Trigonal GaAl3N3P from first principles

The starting structure is that of AlN (P6_3mc), with 1/4 of the Al replaced by Ga and 1/4 of the N replaced by P in one ordered arrangement.

How was it computed?
PBE: plane-wave DFT (VASP), gave the structure
MACE-MPA-0: machine-learned potential, relaxed for itself

Computing times, on virtual CPUs of a shared server
Method | k-points | One run
PBE (VASP) | 13×13×3 | 65 s on 1 CPU
MACE-MPA-0 | n/a | under 1 s on 1 CPU
One run is the wall time to compute the 8-atom cell from scratch, at fixed geometry with those k-points, plus any analysis of its bands, orbitals and charges, which differs between methods.

The density of states is a broadened average over interpolated bands, and can be 20% or more from the value at the Fermi level itself. The formation energy's elemental references include orthorhombic P. The hardness isn't simulated, but is estimated as 0.151 times the shear modulus, by Teter's empirical rule. In tests on known covalent crystals, that was typically within 20% of the measured hardness, and at times 50% off. It leaves out the hardening of real samples by alloying, dopants and other defects.

Where are the atoms?
The crystal is trigonal (P3m1). Its primitive cell in extended XYZ format, in Å:
8
Lattice="3.3002 0 0 -1.6501 2.858 0 0 0 10.8803" pbc="T T T"
N 1.65 0.953 5.105
N 1.65 0.953 9.96
N 0 1.905 7.525
Al 0 1.905 5.607
Al 1.65 0.953 8.042
Al 0 1.905 10.467
P 0 1.905 1.977
Ga 1.65 0.953 3.107

What does the calculation predict?
Property | Method and value
Formation energy (eV/atom) | PBE gives −0.866, MACE-MPA-0 gives −0.969
Volume per atom (Å³) | PBE gives 12.83, MACE-MPA-0 gives 12.75
Bulk modulus (GPa) | PBE gives 144, MACE-MPA-0 gives 142
Vickers hardness estimate (GPa) | PBE gives 11.9, MACE-MPA-0 gives 10.7
Density of states at E_F (states/eV per atom) | PBE gives 0.06
Shear modulus (GPa) | PBE gives 79, MACE-MPA-0 gives 71
Debye temperature from elasticity (K) | PBE gives 661, MACE-MPA-0 gives 627

It has no band gap in PBE.

What is known of its stability?
At 0 K, PBE finds no imaginary vibration at the zone centre.